Cs2RbAuC4N4 (Cc)

Cs2RbAuC4N4 was derived from K3CuC4N4 (R3c) by replacing Cu by Au, then replacing K by Cs, then replacing 33.3% of the Cs by Rb in an ordered pattern.

We optimised the atoms and lattice with plane-wave r2SCAN, keeping the symmetry. For comparison we relaxed it with the hybrid HSE06 and PBEsol.

Computing times, on virtual CPUs of a shared AMD EPYC server
Method | k-points | One run
r2SCAN | 3×3×3 | 87 s on 2 CPUs
PBEsol | 3×3×3 | 86 s on 1 CPU
HSE06 | 2×2×2 | 80 s on 2 CPUs
HISS+SOC | 2×2×2 | 2.5 min on 12 CPUs
One run is the wall time to compute the 24-atom cell from scratch, at fixed geometry with those k-points, plus any analysis of its bands, orbitals and charges, which differs between methods. Semilocal runs correct the energies, forces and stresses of HSE06 and HISS+SOC for a coarse k-mesh, and a single run's time leaves them out.

The formation energy's elemental references include diamond-cubic C. The HSE06 k-mesh is coarse, which can put its gap about 0.05 eV off.

Monoclinic, Cc (No. 9), with a = 14.390 Å, b = 10.000 Å, c = 8.674 Å, β = 109.8°
C 4a (0.4142, 0.250, 0.324), 4a (0.2657, 0.458, 0.463), 4a (0.3635, 0.162, 0.673), 4a (0.1832, 0.150, 0.294)
N 4a (0.4702, 0.243, 0.253), 4a (0.4010, 0.113, 0.802), 4a (0.1212, 0.079, 0.212), 4a (0.2400, 0.569, 0.458)
Rb 4a (0.2581, 0.132, 0.988)
Cs 4a (0.4693, 0.577, 0.418), 4a (0.0645, 0.469, 0.109)
Au 4a (0.3077, 0.258, 0.446)

Band gap (eV): r2SCAN gives 4.53, HSE06 gives 5.41, PBEsol gives 4.23
Formation energy (eV/atom): r2SCAN gives −0.277, HSE06 gives −0.173, PBEsol gives −0.143
Volume per atom (Å³): r2SCAN gives 24.47, HSE06 gives 25.46, PBEsol gives 23.93
Bulk modulus (GPa): PBEsol gives 14
Harmonic-mean electron mass (m_e): r2SCAN gives 1.982, HSE06 gives 1.271, PBEsol gives 2.421
Mean electronic permittivity: r2SCAN gives 2.54, PBEsol gives 2.70

In r2SCAN the gap is direct.

At 0 K, r2SCAN finds a vibration that is very soft or unstable, though HSE06 finds no imaginary vibration at the zone centre.